Relaxed structures: La2BiAs

Hydrostatic pressure was applied to La2BiAs. The atoms and the lattice relaxed at each pressure.

La2BiAs (P4/mmm), relaxed in AM05 (VASP):
{"group": "P4/mmm", "cell": {"a": 4.492, "c": 6.358}, "sites": [["As", "1b", 0, 0, 0.5], ["Bi", "1c", 0.5, 0.5, 0], ["La", "1a", 0, 0, 0], ["La", "1d", 0.5, 0.5, 0.5]]}

La2BiAs (P4/mmm), relaxed in SCAN+rVV10 (VASP):
{"group": "P4/mmm", "cell": {"a": 4.519, "c": 6.402}, "sites": [["As", "1b", 0, 0, 0.5], ["Bi", "1c", 0.5, 0.5, 0], ["La", "1a", 0, 0, 0], ["La", "1d", 0.5, 0.5, 0.5]]}

La2BiAs (P4/mmm), at 0.5 GPa, relaxed in r2SCAN (VASP):
{"group": "P4/mmm", "cell": {"a": 4.54, "c": 6.426}, "sites": [["As", "1b", 0, 0, 0.5], ["Bi", "1c", 0.5, 0.5, 0], ["La", "1a", 0, 0, 0], ["La", "1d", 0.5, 0.5, 0.5]]}

La2BiAs (P4/mmm), at 0.5 GPa, relaxed in PBEsol (Quantum ESPRESSO):
{"group": "P4/mmm", "cell": {"a": 4.472, "c": 6.328}, "sites": [["As", "1b", 0, 0, 0.5], ["Bi", "1c", 0.5, 0.5, 0], ["La", "1a", 0, 0, 0], ["La", "1d", 0.5, 0.5, 0.5]]}

La2BiAs (P4/mmm), at 0.5 GPa, relaxed in AM05 (VASP):
{"group": "P4/mmm", "cell": {"a": 4.48, "c": 6.34}, "sites": [["As", "1b", 0, 0, 0.5], ["Bi", "1c", 0.5, 0.5, 0], ["La", "1a", 0, 0, 0], ["La", "1d", 0.5, 0.5, 0.5]]}

La2BiAs (P4/mmm), at 0.5 GPa, relaxed in SCAN+rVV10 (VASP):
{"group": "P4/mmm", "cell": {"a": 4.507, "c": 6.386}, "sites": [["As", "1b", 0, 0, 0.5], ["Bi", "1c", 0.5, 0.5, 0], ["La", "1a", 0, 0, 0], ["La", "1d", 0.5, 0.5, 0.5]]}

La2BiAs (P4/mmm), at 1 GPa, relaxed in r2SCAN (VASP):
{"group": "P4/mmm", "cell": {"a": 4.528, "c": 6.409}, "sites": [["As", "1b", 0, 0, 0.5], ["Bi", "1c", 0.5, 0.5, 0], ["La", "1a", 0, 0, 0], ["La", "1d", 0.5, 0.5, 0.5]]}

La2BiAs (P4/mmm), at 1 GPa, relaxed in PBEsol (Quantum ESPRESSO):
{"group": "P4/mmm", "cell": {"a": 4.46, "c": 6.312}, "sites": [["As", "1b", 0, 0, 0.5], ["Bi", "1c", 0.5, 0.5, 0], ["La", "1a", 0, 0, 0], ["La", "1d", 0.5, 0.5, 0.5]]}

La2BiAs (P4/mmm), at 1 GPa, relaxed in AM05 (VASP):
{"group": "P4/mmm", "cell": {"a": 4.468, "c": 6.323}, "sites": [["As", "1b", 0, 0, 0.5], ["Bi", "1c", 0.5, 0.5, 0], ["La", "1a", 0, 0, 0], ["La", "1d", 0.5, 0.5, 0.5]]}

La2BiAs (P4/mmm), at 1 GPa, relaxed in SCAN+rVV10 (VASP):
{"group": "P4/mmm", "cell": {"a": 4.495, "c": 6.368}, "sites": [["As", "1b", 0, 0, 0.5], ["Bi", "1c", 0.5, 0.5, 0], ["La", "1a", 0, 0, 0], ["La", "1d", 0.5, 0.5, 0.5]]}

La2BiAs (P4/mmm), at 1.5 GPa, relaxed in r2SCAN (VASP):
{"group": "P4/mmm", "cell": {"a": 4.517, "c": 6.392}, "sites": [["As", "1b", 0, 0, 0.5], ["Bi", "1c", 0.5, 0.5, 0], ["La", "1a", 0, 0, 0], ["La", "1d", 0.5, 0.5, 0.5]]}

La2BiAs (P4/mmm), at 1.5 GPa, relaxed in PBEsol (Quantum ESPRESSO):
{"group": "P4/mmm", "cell": {"a": 4.449, "c": 6.296}, "sites": [["As", "1b", 0, 0, 0.5], ["Bi", "1c", 0.5, 0.5, 0], ["La", "1a", 0, 0, 0], ["La", "1d", 0.5, 0.5, 0.5]]}

La2BiAs (P4/mmm), at 1.5 GPa, relaxed in AM05 (VASP):
{"group": "P4/mmm", "cell": {"a": 4.456, "c": 6.306}, "sites": [["As", "1b", 0, 0, 0.5], ["Bi", "1c", 0.5, 0.5, 0], ["La", "1a", 0, 0, 0], ["La", "1d", 0.5, 0.5, 0.5]]}

La2BiAs (P4/mmm), at 1.5 GPa, relaxed in SCAN+rVV10 (VASP):
{"group": "P4/mmm", "cell": {"a": 4.484, "c": 6.352}, "sites": [["As", "1b", 0, 0, 0.5], ["Bi", "1c", 0.5, 0.5, 0], ["La", "1a", 0, 0, 0], ["La", "1d", 0.5, 0.5, 0.5]]}

La2BiAs (P4/mmm), at 2 GPa, relaxed in r2SCAN (VASP):
{"group": "P4/mmm", "cell": {"a": 4.505, "c": 6.376}, "sites": [["As", "1b", 0, 0, 0.5], ["Bi", "1c", 0.5, 0.5, 0], ["La", "1a", 0, 0, 0], ["La", "1d", 0.5, 0.5, 0.5]]}

La2BiAs (P4/mmm), at 2 GPa, relaxed in PBEsol (Quantum ESPRESSO):
{"group": "P4/mmm", "cell": {"a": 4.439, "c": 6.28}, "sites": [["As", "1b", 0, 0, 0.5], ["Bi", "1c", 0.5, 0.5, 0], ["La", "1a", 0, 0, 0], ["La", "1d", 0.5, 0.5, 0.5]]}

La2BiAs (P4/mmm), at 2 GPa, relaxed in AM05 (VASP):
{"group": "P4/mmm", "cell": {"a": 4.445, "c": 6.29}, "sites": [["As", "1b", 0, 0, 0.5], ["Bi", "1c", 0.5, 0.5, 0], ["La", "1a", 0, 0, 0], ["La", "1d", 0.5, 0.5, 0.5]]}

La2BiAs (P4/mmm), at 2 GPa, relaxed in SCAN+rVV10 (VASP):
{"group": "P4/mmm", "cell": {"a": 4.473, "c": 6.337}, "sites": [["As", "1b", 0, 0, 0.5], ["Bi", "1c", 0.5, 0.5, 0], ["La", "1a", 0, 0, 0], ["La", "1d", 0.5, 0.5, 0.5]]}
